Relaxed structures: CoCN2

In CoCN2, every C atom was replaced by Si or Ge. Each began in the structure of CoCN2, and the atoms and the lattice relaxed within its symmetry.

CoCN2 (P63/mmc), relaxed in vdW-DF2 (VASP):
{"group": "P6_3/mmc", "cell": {"a": 3.112, "c": 9.295}, "sites": [["C", "2c", "1/3", "2/3", 0.25], ["Co", "2a", 0, 0, 0], ["N", "4f", "1/3", "2/3", 0.1167]]}

CoCN2 (P63/mmc), relaxed in WC (SIESTA):
{"group": "P6_3/mmc", "cell": {"a": 2.918, "c": 9.29}, "sites": [["C", "2c", "1/3", "2/3", 0.25], ["Co", "2a", 0, 0, 0], ["N", "4f", "1/3", "2/3", 0.1141]]}

CoSiN2 (P63/mmc), unstable to distortion according to a learned potential, relaxed in PBEsol (our DFT code):
{"group": "P6_3/mmc", "cell": {"a": 2.796, "c": 11.066}, "sites": [["Co", "2a", 0, 0, 0], ["N", "4f", "1/3", "2/3", 0.0911], ["Si", "2c", "1/3", "2/3", 0.25]]}

CoSiN2 (P63/mmc), unstable to distortion according to a learned potential, relaxed in LDA (VASP):
{"group": "P6_3/mmc", "cell": {"a": 2.774, "c": 11.022}, "sites": [["Co", "2a", 0, 0, 0], ["N", "4f", "1/3", "2/3", 0.0909], ["Si", "2c", "1/3", "2/3", 0.25]]}

CoSiN2 (P63/mmc), unstable to distortion according to a learned potential, relaxed in vdW-DF2 (VASP):
{"group": "P6_3/mmc", "cell": {"a": 2.949, "c": 11.141}, "sites": [["Co", "2a", 0, 0, 0], ["N", "4f", "1/3", "2/3", 0.0928], ["Si", "2c", "1/3", "2/3", 0.25]]}

CoSiN2 (P63/mmc), unstable to distortion according to a learned potential, relaxed in HSE06 (our DFT code):
{"group": "P6_3/mmc", "cell": {"a": 2.86, "c": 10.803}, "sites": [["Co", "2a", 0, 0, 0], ["N", "4f", "1/3", "2/3", 0.0929], ["Si", "2c", "1/3", "2/3", 0.25]]}

CoGeN2 (P63/mmc), relaxed in LDA (VASP):
{"group": "P6_3/mmc", "cell": {"a": 2.821, "c": 11.476}, "sites": [["Co", "2a", 0, 0, 0], ["Ge", "2c", "1/3", "2/3", 0.25], ["N", "4f", "1/3", "2/3", 0.0827]]}

CoGeN2 (P63/mmc), relaxed in vdW-DF2 (VASP):
{"group": "P6_3/mmc", "cell": {"a": 2.988, "c": 11.809}, "sites": [["Co", "2a", 0, 0, 0], ["Ge", "2c", "1/3", "2/3", 0.25], ["N", "4f", "1/3", "2/3", 0.0823]]}

CoGeN2 (P63/mmc), relaxed in HSE06 (our DFT code):
{"group": "P6_3/mmc", "cell": {"a": 2.885, "c": 11.184}, "sites": [["Co", "2a", 0, 0, 0], ["Ge", "2c", "1/3", "2/3", 0.25], ["N", "4f", "1/3", "2/3", 0.0858]]}

CoGeN2 (P63/mmc), relaxed in WC (SIESTA):
{"group": "P6_3/mmc", "cell": {"a": 2.85, "c": 11.625}, "sites": [["Co", "2a", 0, 0, 0], ["Ge", "2c", "1/3", "2/3", 0.25], ["N", "4f", "1/3", "2/3", 0.0829]]}

CoSiN2 (P63/mmc), held on the lattice of CoCN2, relaxed in r2SCAN (our DFT code):
{"group": "P6_3/mmc", "cell": {"a": 2.988, "c": 9.147}, "sites": [["Co", "2a", 0, 0, 0], ["N", "4f", "1/3", "2/3", 0.0777], ["Si", "2c", "1/3", "2/3", 0.25]]}

CoSiN2 (P63/mmc), held on the lattice of CoCN2, relaxed in PBEsol (our DFT code):
{"group": "P6_3/mmc", "cell": {"a": 2.937, "c": 9.158}, "sites": [["Co", "2a", 0, 0, 0], ["N", "4f", "1/3", "2/3", 0.0767], ["Si", "2c", "1/3", "2/3", 0.25]]}

CoSiN2 (P63/mmc), held on the lattice of CoCN2, relaxed in LDA (VASP):
{"group": "P6_3/mmc", "cell": {"a": 2.894, "c": 9.131}, "sites": [["Co", "2a", 0, 0, 0], ["N", "4f", "1/3", "2/3", 0.0773], ["Si", "2c", "1/3", "2/3", 0.25]]}

CoSiN2 (P63/mmc), held on the lattice of CoCN2, relaxed in vdW-DF2 (VASP):
{"group": "P6_3/mmc", "cell": {"a": 3.111, "c": 9.295}, "sites": [["Co", "2a", 0, 0, 0], ["N", "4f", "1/3", "2/3", 0.0786], ["Si", "2c", "1/3", "2/3", 0.25]]}

CoSiN2 (P63/mmc), held on the lattice of CoCN2, relaxed in HSE06 (our DFT code):
{"group": "P6_3/mmc", "cell": {"a": 3.0, "c": 9.074}, "sites": [["Co", "2a", 0, 0, 0], ["N", "4f", "1/3", "2/3", 0.0779], ["Si", "2c", "1/3", "2/3", 0.25]]}
